Relaxed structures: GeSiCSn

In GeSiCSn, every Si atom was replaced by Mo or Pb. Each began in the structure of GeSiCSn, and the atoms and the lattice relaxed within its symmetry.

GeSiCSn (P-4m2), relaxed in r2SCAN (our DFT code):
{"group": "P-4m2", "cell": {"a": 3.684, "c": 10.751}, "sites": [["C", "2g", 0, 0.5, 0.3831], ["Ge", "2g", 0, 0.5, 0.8374], ["Si", "2e", 0, 0, 0.2951], ["Sn", "1b", 0.5, 0.5, 0], ["Sn", "1c", 0.5, 0.5, 0.5]]}

GeSiCSn (P-4m2), relaxed in PBEsol (our DFT code):
{"group": "P-4m2", "cell": {"a": 3.658, "c": 10.804}, "sites": [["C", "2g", 0, 0.5, 0.3829], ["Ge", "2g", 0, 0.5, 0.8354], ["Si", "2e", 0, 0, 0.2991], ["Sn", "1b", 0.5, 0.5, 0], ["Sn", "1c", 0.5, 0.5, 0.5]]}

GeSiCSn (P-4m2), relaxed in BEEF-vdW (VASP):
{"group": "P-4m2", "cell": {"a": 3.713, "c": 10.99}, "sites": [["C", "2g", 0, 0.5, 0.3828], ["Ge", "2g", 0, 0.5, 0.8348], ["Si", "2e", 0, 0, 0.298], ["Sn", "1b", 0.5, 0.5, 0], ["Sn", "1c", 0.5, 0.5, 0.5]]}

GeSiCSn (P-4m2), relaxed in r2SCAN+rVV10 (our DFT code):
{"group": "P-4m2", "cell": {"a": 3.673, "c": 10.728}, "sites": [["C", "2g", 0, 0.5, 0.383], ["Ge", "2g", 0, 0.5, 0.8373], ["Si", "2e", 0, 0, 0.2954], ["Sn", "1b", 0.5, 0.5, 0], ["Sn", "1c", 0.5, 0.5, 0.5]]}

GeSiCSn (P-4m2), relaxed in HSE06 (our DFT code):
{"group": "P-4m2", "cell": {"a": 3.677, "c": 10.721}, "sites": [["C", "2g", 0, 0.5, 0.384], ["Ge", "2g", 0, 0.5, 0.8377], ["Si", "2e", 0, 0, 0.2953], ["Sn", "1b", 0.5, 0.5, 0], ["Sn", "1c", 0.5, 0.5, 0.5]]}

GeSiCSn (P-4m2), relaxed in LDA (CP2K):
{"group": "P-4m2", "cell": {"a": 3.624, "c": 10.596}, "sites": [["C", "2g", 0, 0.5, 0.3835], ["Ge", "2g", 0, 0.5, 0.8384], ["Si", "2e", 0, 0, 0.2956], ["Sn", "1b", 0.5, 0.5, 0], ["Sn", "1c", 0.5, 0.5, 0.5]]}

GeMoCSn (P-4m2), unstable to distortion according to a learned potential, relaxed in PBEsol (our DFT code):
{"group": "P-4m2", "cell": {"a": 3.422, "c": 12.752}, "sites": [["C", "2g", 0, 0.5, 0.3918], ["Ge", "2g", 0, 0.5, 0.8282], ["Mo", "2e", 0, 0, 0.3137], ["Sn", "1b", 0.5, 0.5, 0], ["Sn", "1c", 0.5, 0.5, 0.5]]}

GeMoCSn (P-4m2), unstable to distortion according to a learned potential, relaxed in r2SCAN+rVV10 (our DFT code):
{"group": "P-4m2", "cell": {"a": 3.461, "c": 12.581}, "sites": [["C", "2g", 0, 0.5, 0.3914], ["Ge", "2g", 0, 0.5, 0.8293], ["Mo", "2e", 0, 0, 0.3133], ["Sn", "1b", 0.5, 0.5, 0], ["Sn", "1c", 0.5, 0.5, 0.5]]}

GeMoCSn (P-4m2), unstable to distortion according to a learned potential, relaxed in HSE06 (our DFT code):
{"group": "P-4m2", "cell": {"a": 3.444, "c": 12.668}, "sites": [["C", "2g", 0, 0.5, 0.3922], ["Ge", "2g", 0, 0.5, 0.8263], ["Mo", "2e", 0, 0, 0.3155], ["Sn", "1b", 0.5, 0.5, 0], ["Sn", "1c", 0.5, 0.5, 0.5]]}

GePbCSn (P-4m2), relaxed in r2SCAN (our DFT code):
{"group": "P-4m2", "cell": {"a": 4.018, "c": 11.511}, "sites": [["C", "2g", 0, 0.5, 0.4064], ["Ge", "2g", 0, 0.5, 0.8587], ["Pb", "2e", 0, 0, 0.295], ["Sn", "1b", 0.5, 0.5, 0], ["Sn", "1c", 0.5, 0.5, 0.5]]}

GePbCSn (P-4m2), relaxed in PBEsol (our DFT code):
{"group": "P-4m2", "cell": {"a": 3.986, "c": 11.593}, "sites": [["C", "2g", 0, 0.5, 0.4066], ["Ge", "2g", 0, 0.5, 0.8582], ["Pb", "2e", 0, 0, 0.2971], ["Sn", "1b", 0.5, 0.5, 0], ["Sn", "1c", 0.5, 0.5, 0.5]]}

GePbCSn (P-4m2), relaxed in BEEF-vdW (VASP):
{"group": "P-4m2", "cell": {"a": 4.058, "c": 12.057}, "sites": [["C", "2g", 0, 0.5, 0.4068], ["Ge", "2g", 0, 0.5, 0.8597], ["Pb", "2e", 0, 0, 0.2976], ["Sn", "1b", 0.5, 0.5, 0], ["Sn", "1c", 0.5, 0.5, 0.5]]}

GePbCSn (P-4m2), relaxed in r2SCAN+rVV10 (our DFT code):
{"group": "P-4m2", "cell": {"a": 4.004, "c": 11.443}, "sites": [["C", "2g", 0, 0.5, 0.4066], ["Ge", "2g", 0, 0.5, 0.8584], ["Pb", "2e", 0, 0, 0.2952], ["Sn", "1b", 0.5, 0.5, 0], ["Sn", "1c", 0.5, 0.5, 0.5]]}

GePbCSn (P-4m2), relaxed in HSE06 (our DFT code):
{"group": "P-4m2", "cell": {"a": 4.01, "c": 11.389}, "sites": [["C", "2g", 0, 0.5, 0.4061], ["Ge", "2g", 0, 0.5, 0.8578], ["Pb", "2e", 0, 0, 0.2948], ["Sn", "1b", 0.5, 0.5, 0], ["Sn", "1c", 0.5, 0.5, 0.5]]}

GePbCSn (P-4m2), relaxed in LDA (CP2K):
{"group": "P-4m2", "cell": {"a": 3.93, "c": 11.172}, "sites": [["C", "2g", 0, 0.5, 0.4044], ["Ge", "2g", 0, 0.5, 0.8575], ["Pb", "2e", 0, 0, 0.2928], ["Sn", "1b", 0.5, 0.5, 0], ["Sn", "1c", 0.5, 0.5, 0.5]]}
